Relaxed structures: BiSbSe2Te

In a sheet of BiSbSe2Te, every Sb atom was replaced by Ga, As or In. Each began in the structure of BiSbSe2Te, and the atoms and the in-plane lattice relaxed within its symmetry.

A sheet of BiSbSe2Te, relaxed in PBE (VASP):
5
Lattice="4.2101 0 0 -2.1051 3.6461 0 0 0 20.1988" pbc="T T F"
Se 0 2.431 6.477
Bi 2.105 1.215 8.032
Te 0 0 10.21
Sb 0 2.431 12.258
Se 2.105 1.215 13.724

A sheet of BiGaSe2Te, unstable to distortion according to a learned potential, relaxed in PBE (VASP):
5
Lattice="4.0441 0 0 -2.0221 3.5023 0 0 0 20.0876" pbc="T T F"
Se 0 2.335 6.432
Bi 2.022 1.167 8.065
Te 0 0 10.323
Ga 0 2.335 12.207
Se 2.022 1.167 13.389

A sheet of BiAsSe2Te, unstable to distortion according to a learned potential, relaxed in PBE (VASP):
5
Lattice="4.0778 0 0 -2.0389 3.5315 0 0 0 20.0394" pbc="T T F"
Se 0 2.354 6.39
Bi 2.039 1.177 8.024
Te 0 0 10.284
As 0 2.354 12.139
Se 2.039 1.177 13.457

A sheet of BiInSe2Te, relaxed in PBE (VASP):
5
Lattice="4.1911 0 0 -2.0955 3.6296 0 0 0 20.3046" pbc="T T F"
Se 0 2.42 6.587
Bi 2.096 1.21 8.135
Te 0 0 10.314
In 0 2.42 12.326
Se 2.096 1.21 13.602

A sheet of BiGaSe2Te, held on the lattice of BiSbSe2Te, relaxed in PBE (VASP):
5
Lattice="4.2109 0 0 -2.1054 3.6467 0 0 0 20.1988" pbc="T T F"
Se 0 2.431 6.645
Bi 2.105 1.216 8.182
Te 0 0 10.35
Ga 0 2.431 12.198
Se 2.105 1.216 13.327
